Relaxed structures: MnCo2Al

The amount of Cu in MnCo2Al was varied, by putting it in place of one Co atom in cells of 32, 16 and 8 atoms. In each cell the atoms and the lattice relaxed.

Cu substituting for Co in MnCo2Al (Fm-3m), 6.25% Cu, spin-polarized, relaxed in PBEsol:
{"group": "F-43m", "cell": {"a": 11.288}, "sites": [["Al", "16e", 0.1246, 0.1246, 0.3754], ["Al", "16e", 0.1267, 0.1267, 0.8733], ["Co", "4b", 0, 0, 0.5], ["Co", "4c", 0.25, 0.25, 0.25], ["Co", "4d", 0.25, 0.25, 0.75], ["Co", "24f", 0, 0, 0.2492], ["Co", "24g", 0.0001, 0.25, 0.75], ["Cu", "4a", 0, 0, 0], ["Mn", "16e", 0.125, 0.125, 0.625], ["Mn", "16e", 0.1272, 0.1272, 0.1272]]}

Cu substituting for Co in MnCo2Al (Fm-3m), 6.25% Cu, spin-polarized, relaxed in r2SCAN:
{"group": "F-43m", "cell": {"a": 11.365}, "sites": [["Al", "16e", 0.1245, 0.1245, 0.3755], ["Al", "16e", 0.1271, 0.1271, 0.8729], ["Co", "4b", 0, 0, 0.5], ["Co", "4c", 0.25, 0.25, 0.25], ["Co", "4d", 0.25, 0.25, 0.75], ["Co", "24f", 0, 0, 0.2488], ["Co", "24g", 0.0002, 0.25, 0.75], ["Cu", "4a", 0, 0, 0], ["Mn", "16e", 0.1249, 0.1249, 0.6249], ["Mn", "16e", 0.1276, 0.1276, 0.1276]]}

Cu substituting for Co in MnCo2Al (Fm-3m), 12.5% Cu, spin-polarized, relaxed in PBEsol:
{"group": "P-43m", "cell": {"a": 5.656}, "sites": [["Al", "4e", 0.2518, 0.2518, 0.2518], ["Co", "1b", 0.5, 0.5, 0.5], ["Co", "3c", 0, 0.5, 0.5], ["Co", "3d", 0, 0, 0.5], ["Cu", "1a", 0, 0, 0], ["Mn", "4e", 0.2533, 0.2533, 0.7467]]}

Cu substituting for Co in MnCo2Al (Fm-3m), 12.5% Cu, spin-polarized, relaxed in r2SCAN:
{"group": "P-43m", "cell": {"a": 5.708}, "sites": [["Al", "4e", 0.2532, 0.2532, 0.2532], ["Co", "1b", 0.5, 0.5, 0.5], ["Co", "3c", 0, 0.5, 0.5], ["Co", "3d", 0, 0, 0.5], ["Cu", "1a", 0, 0, 0], ["Mn", "4e", 0.255, 0.255, 0.745]]}

Cu substituting for Co in MnCo2Al (Fm-3m), 12.5% Cu, spin-polarized, relaxed in HSE06 (doubtful):
{"group": "P-43m", "cell": {"a": 5.928}, "sites": [["Al", "4e", 0.258, 0.258, 0.258], ["Co", "1b", 0.5, 0.5, 0.5], ["Co", "3c", 0, 0.5, 0.5], ["Co", "3d", 0, 0, 0.5], ["Cu", "1a", 0, 0, 0], ["Mn", "4e", 0.2572, 0.2572, 0.7428]]}

Cu substituting for Co in MnCo2Al (Fm-3m), 25% Cu, spin-polarized, relaxed in PBEsol:
8
Lattice="-2.834 0 2.834 -2.834 0 -2.834 0 -5.7215 0" pbc="T T T"
Cu -1.417 -4.291 -1.417
Co -1.417 -1.43 -1.417
Mn -2.834 -2.82 0
Al 0 -2.84 0
Al -2.834 -0.02 0
Mn 0 -0.041 0
Co -1.417 -4.291 1.417
Co -1.417 -1.43 1.417

Cu substituting for Co in MnCo2Al (Fm-3m), 25% Cu, spin-polarized, relaxed in r2SCAN:
8
Lattice="-2.8732 0 2.8732 -2.8732 0 -2.8732 0 -5.7897 0" pbc="T T T"
Cu -1.437 -4.342 -1.437
Co -1.437 -1.447 -1.437
Al 0 -2.853 0
Mn -2.873 -2.831 0
Mn 0 -0.064 0
Al -2.873 -0.041 0
Co -1.437 -4.342 1.437
Co -1.437 -1.447 1.437

Cu substituting for Co in MnCo2Al (Fm-3m), 25% Cu, spin-polarized, relaxed in HSE06 (doubtful):
8
Lattice="-2.9321 0 2.9321 -2.9321 0 -2.9321 0 -5.9455 0" pbc="T T T"
Cu -1.466 -4.459 -1.466
Co -1.466 -1.486 -1.466
Mn -2.932 -2.893 0
Al 0 -2.89 0
Al -2.932 -0.083 0
Mn 0 -0.08 0
Co -1.466 -4.459 1.466
Co -1.466 -1.486 1.466
